Relaxed structures: KF

A uniaxial stress strained KF along [001]. Positive strain is tensile. The atoms and the rest of the lattice relaxed, so that the only stress is the imposed one.

KF (Fm-3m), -2% uniaxial strain along [001], relaxed in PBEsol (VASP):
{"group": "I4/mmm", "cell": {"a": 3.768, "c": 5.203}, "sites": [["F", "2b", 0, 0, 0.5], ["K", "2a", 0, 0, 0]]}

KF (Fm-3m), -1% uniaxial strain along [001], relaxed in PBEsol (VASP):
{"group": "I4/mmm", "cell": {"a": 3.761, "c": 5.256}, "sites": [["F", "2b", 0, 0, 0.5], ["K", "2a", 0, 0, 0]]}

KF (Fm-3m), +1% uniaxial strain along [001], relaxed in PBEsol (VASP):
{"group": "I4/mmm", "cell": {"a": 3.748, "c": 5.363}, "sites": [["F", "2b", 0, 0, 0.5], ["K", "2a", 0, 0, 0]]}

KF (Fm-3m), +2% uniaxial strain along [001], relaxed in PBEsol (VASP):
{"group": "I4/mmm", "cell": {"a": 3.742, "c": 5.416}, "sites": [["F", "2b", 0, 0, 0.5], ["K", "2a", 0, 0, 0]]}

KF (Fm-3m), +2% uniaxial strain along [001], other dimensions held, relaxed in PBEsol (VASP):
{"group": "I4/mmm", "cell": {"a": 3.754, "c": 5.416}, "sites": [["F", "2b", 0, 0, 0.5], ["K", "2a", 0, 0, 0]]}
